Computed properties of PbTiI6 (R3)

The starting structure is that of BiI3 (R-3), with Bi replaced by equal parts of Pb and Ti in one ordered arrangement.

How was it computed?
We optimised the atoms and lattice with plane-wave PBE+D3(BJ) in VASP, keeping the symmetry. We then ran the hybrid PBE0 (VASP) on the result. For comparison we relaxed it with the machine-learned potential PET-OMat-S+D3(BJ).

Computing times, on virtual CPUs of a shared server
Method | k-points | One run
PBE+D3(BJ) (VASP) | 4×4×4 | not given
MS2 (GPAW) | 4×4×4 | 7.1 min on 2 CPUs
PBE0 (VASP) | 3×3×3 | not given
PET-OMat-S+D3(BJ) | n/a | under 1 s on 1 CPU
One run is the wall time to compute the 8-atom cell from scratch, at fixed geometry with those k-points, plus any analysis of its bands, orbitals and charges, which differs between methods.

The PBE0 k-mesh misses a band edge, which was reached by a step of 0.19 eV along the PBE+D3(BJ) bands. Spin-orbit coupling is left out of the properties listed below, though the crystal holds I and Pb. The formation energy's elemental references include the I2 molecule.

Where are the atoms?
data_PbTiI6
_symmetry_space_group_name_H-M 'R3'
_symmetry_Int_Tables_number 146
_cell_length_a 7.423
_cell_length_b 7.423
_cell_length_c 19.268
_cell_angle_alpha 90
_cell_angle_beta 90
_cell_angle_gamma 120
loop_
_atom_site_label
_atom_site_fract_x
_atom_site_fract_y
_atom_site_fract_z
Ti1 0 0 0.3334
I1 0.3155 0.0324 0.2492
I2 0.3289 0.3646 0.0856
Pb1 0 0 0.6621

What is known of its stability?
At 0 K, PBE+D3(BJ) finds no imaginary vibration at the zone centre.

What does the calculation predict?
Method | Band gap (eV) | Formation energy (eV/atom) | Volume per atom (Å³) | Bulk modulus (GPa)
PBE+D3(BJ) | 0.84 | −0.991 | 38.31 | n/a
PBE0 | 2.34 | n/a | n/a | n/a
PET-OMat-S+D3(BJ) | n/a | −0.995 | 38.71 | 12

In PBE+D3(BJ) the gap is nearly direct; the valence edge is mainly I p; the conduction edge is mainly Ti d. Local-orbital vdW-DF2 in the program SIESTA disagrees on the formation energy, giving −1.279 eV/atom.